Relaxed structures: Ga2AsSb

One point defect at a time was put into Ga2AsSb: Sb vacancy (site 1 of 4); Sb vacancy (site 4 of 4). The perfect cell has 48 atoms. Its lattice was held, and the atoms relaxed.

Ga2AsSb (P1), relaxed in r2SCAN:
48
Lattice="6.2705 3.6203 -0.0007 0.0009 7.239 -0.0004 -0.0027 -2.4144 27.3069" pbc="T T T"
Ga 0 0 0.155
Ga 2.091 3.62 0.155
Ga 4.181 7.24 0.154
As 0 2.413 0.908
As 4.18 2.414 0.907
As 2.091 6.033 0.907
Ga 0 2.412 3.361
Ga 4.18 2.413 3.36
Ga 2.09 6.032 3.36
Sb 2.09 1.206 4.321
Sb 0 4.826 4.321
Sb 4.18 4.826 4.321
Ga 2.09 1.206 6.978
Ga 0 4.826 6.978
Ga 4.18 4.826 6.977
As 0 0 7.733
As 2.09 3.62 7.732
As 4.18 7.239 7.732
Ga -0.001 -0.001 10.184
Ga 2.089 3.619 10.184
Ga 4.18 7.239 10.184
Sb -0.001 2.413 11.143
Sb 4.179 2.413 11.142
Sb 2.09 6.032 11.142
Ga -0.001 2.412 13.795
Ga 4.179 2.413 13.794
Ga 2.089 6.032 13.794
As 2.089 1.206 14.555
As -0.001 4.825 14.555
As 4.179 4.826 14.555
Ga 2.089 1.206 17.014
Ga -0.001 4.825 17.014
Ga 4.179 4.826 17.014
As -0.001 -0.001 17.775
As 2.089 3.619 17.775
As 4.18 7.239 17.774
Ga -0.002 -0.001 20.224
Ga 2.088 3.618 20.223
Ga 4.179 7.238 20.223
Sb -0.001 2.412 21.195
Sb 4.179 2.413 21.195
Sb 2.089 6.032 21.195
Ga -0.002 2.411 23.832
Ga 4.178 2.412 23.832
Ga 2.088 6.031 23.832
Sb 2.088 1.206 24.8
Sb -0.002 4.825 24.8
Sb 4.178 4.825 24.8

Ga2AsSb (P1), relaxed in PBEsol:
48
Lattice="6.2549 3.6113 -0.0008 0.0006 7.2215 -0.0004 -0.0028 -2.4086 27.2033" pbc="T T T"
Ga 0 0 0.155
Ga 2.085 3.611 0.155
Ga 4.17 7.221 0.155
As 0 2.407 0.901
As 4.17 2.408 0.9
As 2.085 6.018 0.9
Ga 0 2.407 3.348
Ga 4.169 2.407 3.348
Ga 2.085 6.018 3.348
Sb 2.085 1.204 4.312
Sb 0 4.814 4.312
Sb 4.17 4.814 4.312
Ga 2.084 1.203 6.961
Ga 0 4.813 6.961
Ga 4.169 4.814 6.961
As -0.001 -0.001 7.708
As 2.084 3.61 7.708
As 4.17 7.221 7.707
Ga -0.001 0 10.156
Ga 2.084 3.61 10.156
Ga 4.169 7.221 10.155
Sb -0.001 2.407 11.118
Sb 4.169 2.407 11.118
Sb 2.084 6.018 11.118
Ga -0.001 2.406 13.768
Ga 4.168 2.406 13.767
Ga 2.084 6.017 13.767
As 2.084 1.203 14.489
As -0.001 4.813 14.489
As 4.169 4.814 14.489
Ga 2.083 1.203 16.948
Ga -0.001 4.813 16.948
Ga 4.169 4.814 16.948
As -0.001 0 17.687
As 2.084 3.61 17.687
As 4.169 7.221 17.686
Ga -0.002 -0.001 20.124
Ga 2.083 3.61 20.124
Ga 4.168 7.221 20.123
Sb -0.002 2.406 21.107
Sb 4.168 2.407 21.107
Sb 2.084 6.017 21.107
Ga -0.002 2.406 23.731
Ga 4.167 2.406 23.73
Ga 2.083 6.017 23.73
Sb 2.083 1.203 24.706
Sb -0.002 4.813 24.706
Sb 4.168 4.814 24.706

A neutral Sb vacancy (site 1 of 4) in Ga2AsSb (P1), 48-atom cell, relaxed in r2SCAN:
47
Lattice="6.2705 3.6203 -0.0007 0.0009 7.239 -0.0004 -0.0027 -2.4144 27.3069" pbc="T T T"
Ga 2.086 3.623 0.245
Ga 4.186 7.241 0.242
Ga 0.002 -0.006 0.252
As 0 2.448 1.014
As 4.207 2.395 1.011
As 2.067 6.016 1.015
Ga 1.636 5.747 3.522
Ga 6.261 6.59 3.516
Ga 4.617 9.367 3.517
Sb 2.066 1.206 4.156
Sb 4.197 4.82 4.156
Ga 2.087 1.208 6.783
Ga 4.183 4.826 6.783
Ga 0 4.827 7.278
As 2.117 3.606 7.648
As 4.154 7.225 7.646
As 0 0.03 7.653
Ga -0.001 -0.003 10.125
Ga 2.087 3.621 10.121
Ga 4.181 7.241 10.119
Sb -0.001 2.413 11.09
Sb 4.178 2.413 11.09
Sb 2.091 6.033 11.09
Ga -0.001 2.41 13.756
Ga 4.176 2.413 13.755
Ga 2.092 6.033 13.755
As 2.089 1.206 14.523
As 0 4.827 14.517
As 4.179 4.825 14.523
Ga 2.09 1.206 16.991
Ga 0 4.826 16.988
Ga 4.179 4.825 16.991
As -0.001 0.001 17.76
As 2.088 3.619 17.759
As 4.182 7.239 17.759
Ga 0 0.004 20.217
Ga 2.086 3.617 20.216
Ga 4.186 7.237 20.215
Sb 0.001 2.413 21.226
Sb 4.18 2.413 21.203
Sb 2.091 6.033 21.203
Ga 4.18 2.413 23.848
Ga 2.09 6.032 23.848
Ga 0 2.413 23.886
Sb 2.103 1.199 24.854
Sb 0 4.841 24.857
Sb 4.168 4.819 24.852

A neutral Sb vacancy (site 4 of 4) in Ga2AsSb (P1), 48-atom cell, relaxed in r2SCAN:
47
Lattice="6.2705 3.6203 -0.0007 0.0009 7.239 -0.0004 -0.0027 -2.4144 27.3069" pbc="T T T"
Ga 6.269 3.621 0.437
As 4.154 2.401 0.82
As 2.116 6.019 0.814
As 6.27 6.063 0.82
Ga 4.182 2.415 3.294
Ga 2.087 6.034 3.29
Ga 6.269 6.029 3.295
Sb 2.091 1.207 4.267
Sb 0.001 4.826 4.267
Sb 4.179 4.828 4.267
Ga 2.092 1.207 6.938
Ga 0 4.822 6.939
Ga 4.176 4.827 6.938
As -0.001 0.001 7.694
As 2.09 3.619 7.701
As 4.18 7.239 7.701
Ga 2.089 3.617 10.162
Ga 6.268 3.619 10.156
Ga 4.178 7.237 10.162
Sb 0 2.413 11.134
Sb 4.181 2.413 11.134
Sb 2.088 6.032 11.134
Ga -0.001 2.412 13.804
Ga 4.181 2.411 13.804
Ga 2.088 6.03 13.804
As 2.09 1.205 14.564
As -0.001 4.824 14.577
As 4.18 4.825 14.564
Ga 2.089 1.204 17.038
Ga 4.18 4.825 17.038
Ga -0.001 4.825 17.059
As -0.001 0.011 17.814
As 2.1 3.612 17.809
As 4.17 7.232 17.812
Ga -0.001 -0.009 20.277
Ga 2.081 3.623 20.269
Ga 4.187 7.242 20.274
Sb 0.001 2.434 21.327
Sb 4.195 2.403 21.324
Sb 2.073 6.019 21.326
Ga 4.651 2.133 24.038
Ga 0.018 3.019 24.036
Ga 1.591 5.715 24.035
Sb 2.074 1.19 24.623
Sb 4.195 4.842 24.623
Ga 2.086 1.204 27.256
Ga 4.18 4.828 27.256

A neutral Sb vacancy (site 4 of 4) in Ga2AsSb (P1), 48-atom cell, relaxed in PBEsol:
47
Lattice="6.2549 3.6113 -0.0008 0.0006 7.2215 -0.0004 -0.0028 -2.4086 27.2033" pbc="T T T"
Ga 6.252 3.611 0.344
As 4.142 2.393 0.784
As 2.109 6.004 0.784
As 6.253 6.048 0.782
Ga 4.177 2.412 3.254
Ga 2.073 6.022 3.254
Ga 6.252 6.005 3.252
Sb 2.087 1.206 4.233
Sb 4.163 4.817 4.232
Sb 6.253 8.419 4.233
Ga 2.086 1.204 6.898
Ga 4.164 4.815 6.898
Ga 6.253 8.419 6.899
As 6.253 3.611 7.65
As 2.084 3.609 7.662
As 4.168 7.22 7.661
Ga 2.084 3.609 10.12
Ga 6.253 3.61 10.111
Ga 4.168 7.219 10.12
Sb -0.001 2.406 11.094
Sb 4.171 2.407 11.095
Sb 2.082 6.017 11.094
Ga 0 2.406 13.759
Ga 4.172 2.405 13.759
Ga 2.082 6.016 13.759
As 2.085 1.203 14.517
As 0 4.812 14.532
As 4.169 4.814 14.517
Ga 2.086 1.203 16.99
Ga 0.001 4.813 17.014
Ga 4.17 4.814 16.99
As 0 0.013 17.762
As 2.097 3.604 17.764
As 4.16 7.215 17.762
Ga 0 -0.018 20.222
Ga 2.071 3.618 20.224
Ga 4.186 7.229 20.222
Sb 0 2.422 21.29
Sb 4.184 2.399 21.288
Sb 2.072 6.01 21.287
Ga 4.7 2.101 23.986
Ga 1.557 5.718 23.985
Ga 6.251 6.632 23.988
Sb 2.084 1.208 24.504
Sb 4.168 4.814 24.504
Ga 2.081 1.203 27.133
Ga 4.165 4.813 27.133
